Fe5Mn3Pt2 (R-3m)

Fe5Mn3Pt2 was modelled from Fe5Co3Pt2 (R-3m; itself made from CoFe by substitution) by replacing Co by Mn.

How was it computed?
PBE: plane-wave DFT (Quantum ESPRESSO), gave the structure
PET-OMat-S: machine-learned potential, relaxed for itself

Computing times, on virtual CPUs of a shared server
Method | k-points | One run
PBE (Quantum ESPRESSO) | 9×9×9 | 15 min on 16 CPUs
PET-OMat-S | n/a | 1.1 s on 1 CPU
One run is the wall time to compute the 10-atom cell from scratch, at fixed geometry with those k-points, plus any analysis of its bands, orbitals and charges, which differs between methods.

A machine-learned potential finds that this structure, once disturbed, distorts and gains at least 103 meV per atom. The density of states is a broadened average over interpolated bands, and can be 20% or more from the value at the Fermi level itself. The formation energy's elemental references include antiferromagnetic fcc Mn. The spins were started parallel, and another order may lie lower.

Where are the atoms?
data_Fe5Mn3Pt2
_symmetry_space_group_name_H-M 'R-3m'
_symmetry_Int_Tables_number 166
_cell_length_a 4.163
_cell_length_b 4.163
_cell_length_c 25.526
_cell_angle_alpha 90
_cell_angle_beta 90
_cell_angle_gamma 120
loop_
_atom_site_label
_atom_site_fract_x
_atom_site_fract_y
_atom_site_fract_z
Fe1 0 0 0.4049
Fe2 0 0 0
Fe3 0 0 0.1974
Mn1 0 0 0.1016
Mn2 0 0 0.5
Pt1 0 0 0.2983

What is known of its stability?
At 0 K, PET-OMat-S finds a vibration that is very soft or unstable. In PBE it is unstable against its elements.

What does the calculation predict?
Property | PBE | PET-OMat-S
Formation energy (eV/atom) | 0.063 | 0.060
Spin moment per atom (μB) | 2.03 | n/a
Volume per atom (Å³) | 12.77 | 12.21
Bulk modulus (GPa) | n/a | 106
Density of states at E_F (states/eV per atom) | 1.38 | n/a

It has no band gap in PBE, and the states at the Fermi level are mainly Fe d and Mn d.